PdGeSe3 (C2/m)

The starting structure is a calculated one from the Open Quantum Materials Database.

How was it computed?
VASP relaxed the cell in r2SCAN+rVV10, with PBE PAW potentials (Ge_d, Se, Pd), a 500 eV cutoff, Gaussian smearing of 0.02 eV. That geometry also served for the hybrid HSE06 (VASP). A copy was also relaxed with rev-vdW-DF2 (VASP).

Computing times, on virtual CPUs of a shared Intel Xeon server
Method | k-points | One run
r2SCAN+rVV10 (VASP) | 7×7×3 | 4.5 min on 8 CPUs
rev-vdW-DF2 (VASP) | 7×7×3 | 2.4 min on 8 CPUs
SCAN (VASP) | 7×7×3 | 9.4 min on 1 CPU
mTASK (VASP) | 7×7×3 | 7.6 min on 2 CPUs
r2SCANh (VASP) | 4×4×2 | 16 min on 16 CPUs
HSE06 (VASP) | 4×4×2 | 16 min on 16 CPUs
One run is the wall time to compute the 10-atom cell from scratch, at fixed geometry with those k-points, plus any analysis of its bands, orbitals and charges, which differs between methods.

Optical values are for the mean permittivity over polarisations, from direct transitions, broadened by 0.1 eV or more, and lack excitons, local fields and phonons. They have a k-mesh of their own (10×10×4), which can leave them a few per cent off. For HSE06 they come from the transitions of r2SCAN+rVV10, all moved by the difference between the direct gaps, which can jump by a few tenths of an eV where that gap changes its k-point or its bands. The onset of absorption is not the band gap. In tests on known crystals, it was typically 23% too low in PBEsol and 8% too low in r2SCAN, but 9% too high with the hybrid HSE06. In tests on transparent crystals, the index at 589 nm was typically 11% too high in PBEsol and 6% too high in r2SCAN, and 3 or 4% off with the hybrid HSE06.

Where are the atoms?
The crystal is monoclinic, C2/m (No. 12), with a = 14.767 Å, b = 3.639 Å, c = 9.462 Å, β = 105.8°. Its sites are Ge 4i (0.4136, 0, 0.191); Se 4i (0.8692, 0, 0.026), 4i (0.3179, 0, 0.357), 4i (0.5800, 0, 0.290); Pd 4i (0.1146, 0, 0.471). Ge has 4 Se at 2.37 to 2.38 Å; Pd has 4 Se at 2.45 to 2.46 Å.

What does the calculation predict?
Band gap (eV): r2SCAN+rVV10 gives 0.94, HSE06 gives 1.64, rev-vdW-DF2 gives 0.59
Formation energy (eV/atom): r2SCAN+rVV10 gives −0.349, rev-vdW-DF2 gives −0.267
Volume per atom (Å³): r2SCAN+rVV10 gives 24.46, rev-vdW-DF2 gives 24.50
Onset of strong absorption (10 per μm), in eV: r2SCAN+rVV10 gives 1.79, HSE06 gives 2.36, rev-vdW-DF2 gives 1.43
Reflectance at 589 nm (%): r2SCAN+rVV10 gives 40.1, HSE06 gives 33.1, rev-vdW-DF2 gives 45.1
Refractive index at 589 nm: r2SCAN+rVV10 gives 4.11, HSE06 gives 3.70, rev-vdW-DF2 gives 4.06

In r2SCAN+rVV10 the valence edge is mainly Se p; the conduction edge is mainly Pd d and Se p.